Relaxed structures: MgZn5O6

In MgZn5O6, one O atom in 24 (site 1 of 6) was replaced by N or Cl. All runs used one cell of 48 atoms, in which the atoms and the lattice relaxed.

N substituting for O (site 1 of 6) in MgZn5O6 (P3m1), 1 in 24, spin-polarized, relaxed in PBE (VASP):
{"group": "P3m1", "cell": {"a": 6.545, "c": 16.051}, "sites": [["Mg", "1b", "1/3", "2/3", 0.0017], ["Mg", "3d", 0.3384, 0.1692, 0.9993], ["N", "1a", 0, 0, 0.044], ["O", "1a", 0, 0, 0.5421], ["O", "1b", "1/3", "2/3", 0.3757], ["O", "1b", "1/3", "2/3", 0.8773], ["O", "1c", "2/3", "1/3", 0.2076], ["O", "1c", "2/3", "1/3", 0.7073], ["O", "3d", 0.0001, 0.5, 0.5419], ["O", "3d", 0.0001, 0.5001, 0.0403], ["O", "3d", 0.1668, 0.3335, 0.7088], ["O", "3d", 0.1672, 0.3344, 0.2095], ["O", "3d", 0.3338, 0.1669, 0.3753], ["O", "3d", 0.3354, 0.1677, 0.8753], ["Zn", "1a", 0, 0, 0.1633], ["Zn", "1a", 0, 0, 0.667], ["Zn", "1b", "1/3", "2/3", 0.5002], ["Zn", "1c", "2/3", "1/3", 0.3326], ["Zn", "1c", "2/3", "1/3", 0.8314], ["Zn", "3d", 0.0007, 0.5004, 0.1655], ["Zn", "3d", 0.0008, 0.5004, 0.6666], ["Zn", "3d", 0.1667, 0.3335, 0.3337], ["Zn", "3d", 0.1669, 0.3337, 0.8336], ["Zn", "3d", 0.3334, 0.1667, 0.5001]]}

Cl substituting for O (site 1 of 6) in MgZn5O6 (P3m1), 1 in 24, relaxed in PBE (VASP):
{"group": "P3m1", "cell": {"a": 6.613, "c": 16.158}, "sites": [["Cl", "1a", 0, 0, 0.053], ["Mg", "1b", "1/3", "2/3", 0.9999], ["Mg", "3d", 0.3708, 0.1854, 0.9916], ["O", "1a", 0, 0, 0.5403], ["O", "1b", "1/3", "2/3", 0.3791], ["O", "1b", "1/3", "2/3", 0.8763], ["O", "1c", "2/3", "1/3", 0.2059], ["O", "1c", "2/3", "1/3", 0.7041], ["O", "3d", 0.1668, 0.3336, 0.7065], ["O", "3d", 0.1711, 0.3422, 0.2116], ["O", "3d", 0.3346, 0.1673, 0.3743], ["O", "3d", 0.3349, 0.1674, 0.8722], ["O", "3d", 0.5002, 0.0005, 0.0383], ["O", "3d", 0.5006, 0.0012, 0.5407], ["Zn", "1a", 0, 0, 0.2067], ["Zn", "1a", 0, 0, 0.6649], ["Zn", "1b", "1/3", "2/3", 0.5038], ["Zn", "1c", "2/3", "1/3", 0.333], ["Zn", "1c", "2/3", "1/3", 0.8254], ["Zn", "3d", 0.0011, 0.5006, 0.6646], ["Zn", "3d", 0.1684, 0.3368, 0.8295], ["Zn", "3d", 0.1697, 0.3395, 0.3393], ["Zn", "3d", 0.3337, 0.1668, 0.5001], ["Zn", "3d", 0.5004, 0.0008, 0.167]]}
